Relaxed structures: In2GaS4

Sheets with different numbers of (0001) layers were taken from layered In2GaS4, stacked as in the bulk. Each sheet stands free in vacuum, and its atoms and in-plane lattice relaxed.

In2GaS4 (P3m1), relaxed in PBE+D3(BJ) (GPAW):
{"group": "P3m1", "cell": {"a": 3.921, "c": 12.559}, "sites": [["Ga", "1b", "1/3", "2/3", 0.3083], ["In", "1a", 0, 0, 0.6929], ["In", "1c", "2/3", "1/3", 0.0075], ["S", "1a", 0, 0, 0.3725], ["S", "1a", 0, 0, 0.8895], ["S", "1b", "1/3", "2/3", 0.1233], ["S", "1b", "1/3", "2/3", 0.606]]}

In2GaS4 (P3m1), relaxed in LDA (SIESTA):
{"group": "P3m1", "cell": {"a": 3.881, "c": 12.377}, "sites": [["Ga", "1b", "1/3", "2/3", 0.3111], ["In", "1a", 0, 0, 0.6897], ["In", "1c", "2/3", "1/3", 0.008], ["S", "1a", 0, 0, 0.3781], ["S", "1a", 0, 0, 0.8893], ["S", "1b", "1/3", "2/3", 0.1254], ["S", "1b", "1/3", "2/3", 0.5984]]}

A sheet of In2GaS4 (P3m1), 1 layer, relaxed in PBE+D3(BJ) (GPAW):
7
Lattice="3.9231 0 0 -1.9616 3.3975 0 0 0 22.6308" pbc="T T F"
S 0 0 6.485
Ga 1.962 1.133 7.294
S 1.962 1.133 9.624
In 0 2.265 11.074
S 0 0 12.555
In 0 0 15.03
S 1.962 1.133 16.132

A sheet of In2GaS4 (P3m1), 1 layer, relaxed in LDA (SIESTA):
7
Lattice="3.8701 0 0 -1.935 3.3516 0 0 0 22.6308" pbc="T T F"
S 0 0 6.482
Ga 1.935 1.117 7.319
S 1.935 1.117 9.61
In 0 2.234 11.071
S 0 0 12.554
In 0 0 15.011
S 1.935 1.117 16.147

A sheet of In2GaS4 (P3m1), 2 layers, relaxed in PBE+D3(BJ) (GPAW):
14
Lattice="3.9177 0 0 -1.9588 3.3928 0 0 0 35.2152" pbc="T T F"
S 0 0 6.456
Ga 1.959 1.131 7.275
S 1.959 1.131 9.601
In 0 2.262 11.06
S 0 0 12.545
In 0 0 15.02
S 1.959 1.131 16.12
S 0 0 19.078
Ga 1.959 1.131 19.89
S 1.959 1.131 22.217
In 0 2.262 23.675
S 0 0 25.162
In 0 0 27.635
S 1.959 1.131 28.743

A sheet of In2GaS4 (P3m1), 2 layers, relaxed in LDA (SIESTA):
14
Lattice="3.8764 0 0 -1.9382 3.357 0 0 0 35.2152" pbc="T T F"
S 0 0 6.593
Ga 1.938 1.119 7.421
S 1.938 1.119 9.715
In 0 2.238 11.171
S 0 0 12.64
In 0 0 15.112
S 1.938 1.119 16.245
S 0 0 18.969
Ga 1.938 1.119 19.803
S 1.938 1.119 22.101
In 0 2.238 23.555
S 0 0 25.035
In 0 0 27.494
S 1.938 1.119 28.625
